Computed properties of LaZrMn4 (F-43m)

LaZrMn4 was derived from HoMn2 (Fd-3m) by replacing Ho by Zr, then making a 1 + 1 superlattice of Zr and La (001) planes.

Method
Structure relaxed by PBEsol in the program VASP. Relaxed separately: the machine-learned potential PET-OMat-S.

Computing times, on virtual CPUs of a shared Intel Xeon server
Method | k-points | One run
PBEsol (VASP) | 9×9×9 | not given
rSCAN (GPAW) | 9×9×9 | 5.1 min on 8 CPUs
RPA@PBEsol (VASP) | n/a | not given
PET-OMat-S | n/a | under 1 s on 1 CPU
PBEsol+DMFT (w2dynamics) | 8×8×8 | not given
One run is the wall time to compute the 6-atom cell from scratch, at fixed geometry with those k-points, plus any analysis of its bands, orbitals and charges, which differs between methods. The RPA's time for a cell covers about twenty starts of its program, on the primitive cell and several k-meshes, which count as one run. DMFT's k-points and times are for primitive cells, which can have fewer atoms, and one run covers its bands and all the iterations of its loop.

The formation energy's elemental references include antiferromagnetic fcc Mn. The orbital moments come from the runs for the magnetic anisotropy, which add spin-orbit coupling to each method's collinear density on a finer k-mesh than the one listed (in the first method, 12×12×12), with the spins along a cube axis. The element is Mn. Such a moment is a mean over its atoms, is positive along an atom's spin, and counts only what lies near the atom, in a way that differs between programs. In tests, PBEsol's were about right for Ni, but 25 to 40% below the measured ones for Fe and Co. Bulk LaZrMn4 (1 + 1 superlattice) was computed with parallel spins. At its relaxed geometry under PBEsol, one antiparallel start ends about 20 meV per magnetic atom higher, and no other order was tried.

Structure
The crystal is cubic (F-43m). Its primitive cell in fractional coordinates:
a, b, c = 5.05, 5.05, 5.05 Å; α, β, γ = 120°, 60°, 90°
Mn 0.6221 0.126 0.252
Mn 0.126 0.126 0.748
Mn 0.126 0.126 0.252
Mn 0.126 0.6221 0.748
La 0.75 0.75 0.5
Zr 0.5 0.5 0

Stability
At 0 K, PET-OMat-S finds no imaginary vibration in a supercell of 48 atoms. In PBEsol it is unstable against its elements. The RPA's numerical error is about 5 meV per atom in a crystal with a clear gap and 15 in one without (40 in a magnetic metal), or at times three times that, so it doesn't resolve smaller differences. Its formation energies count from magnetic elements whose own energies can be 0.1 to 0.2 eV per atom off. In RPA@PBEsol (VASP), at the PBEsol geometry and so with some strain energy, this crystal's formation energy from the elements is 0.164 eV/atom.

Properties
Formation energy (eV/atom): PBEsol gives 0.133, PET-OMat-S gives 0.085
Spin moment per atom (μB): PBEsol gives 1.10
Volume per atom (Å³): PBEsol gives 15.18, PET-OMat-S gives 16.00
Orbital moment of the most magnetic element (μB): PBEsol gives −0.010

It has no band gap in PBEsol, and the states at the Fermi level are mainly Mn d. rSCAN in the program GPAW disagrees on the spin moment per atom, giving 2.06 μB. LDA in the program GPAW disagrees on the spin moment per atom, giving 0.71 μB. Dynamical mean-field theory (PBEsol+DMFT in w2dynamics; U = 6 eV and J = 0.76 eV on Mn d; no 4f states) describes the paramagnet at 600 K. Such results depend on U and J. The paramagnet is a metal whose quasiparticles are damped, so its mass enhancement is rough. It has a mass enhancement of 3.1 and unscreened d moments of up to 1.6 μB.